Relaxed structures: TaNbRu5Co

In TaNbRu5Co, one Nb atom in 4 was replaced by V, Mn or Zr. All runs used one cell of 32 atoms, in which the atoms and the lattice relaxed.

V substituting for Nb in TaNbRu5Co (Immm), 1 in 4, relaxed in PBE:
{"group": "Fmmm", "cell": {"a": 10.893, "b": 10.909, "c": 15.354}, "sites": [["Co", "8d", 0.25, 0, 0.25], ["Co", "8h", 0, 0.2459, 0], ["Nb", "4b", 0, 0, 0.5], ["Nb", "8f", 0.25, 0.25, 0.25], ["Ru", "8c", 0, 0.25, 0.25], ["Ru", "8g", 0.2446, 0, 0], ["Ru", "32p", 0.1218, 0.1227, 0.1228], ["Ru", "32p", 0.1251, 0.1249, 0.3753], ["Ta", "8e", 0.25, 0.25, 0], ["Ta", "8i", 0, 0, 0.2513], ["V", "4a", 0, 0, 0]]}

Mn substituting for Nb in TaNbRu5Co (Immm), 1 in 4, spin-polarized, relaxed in PBE:
{"group": "Fmmm", "cell": {"a": 10.88, "b": 10.897, "c": 15.35}, "sites": [["Co", "8d", 0.25, 0, 0.25], ["Co", "8h", 0, 0.2438, 0], ["Mn", "4a", 0, 0, 0], ["Nb", "4b", 0, 0, 0.5], ["Nb", "8f", 0.25, 0.25, 0.25], ["Ru", "8c", 0, 0.25, 0.25], ["Ru", "8g", 0.242, 0, 0], ["Ru", "32p", 0.1202, 0.1216, 0.1219], ["Ru", "32p", 0.1256, 0.1251, 0.3755], ["Ta", "8e", 0.25, 0.25, 0], ["Ta", "8i", 0, 0, 0.2531]]}

Zr substituting for Nb in TaNbRu5Co (Immm), 1 in 4, relaxed in PBE:
{"group": "Fmmm", "cell": {"a": 10.953, "b": 10.954, "c": 15.441}, "sites": [["Co", "8c", 0, 0.25, 0.25], ["Co", "8g", 0.2454, 0, 0.5], ["Nb", "4b", 0, 0, 0.5], ["Nb", "8f", 0.25, 0.25, 0.25], ["Ru", "8d", 0.25, 0, 0.25], ["Ru", "8h", 0, 0.2461, 0.5], ["Ru", "32p", 0.1249, 0.1247, 0.3748], ["Ru", "32p", 0.1267, 0.1275, 0.1268], ["Ta", "8e", 0.25, 0.25, 0], ["Ta", "8i", 0, 0, 0.2488], ["Zr", "4a", 0, 0, 0]]}
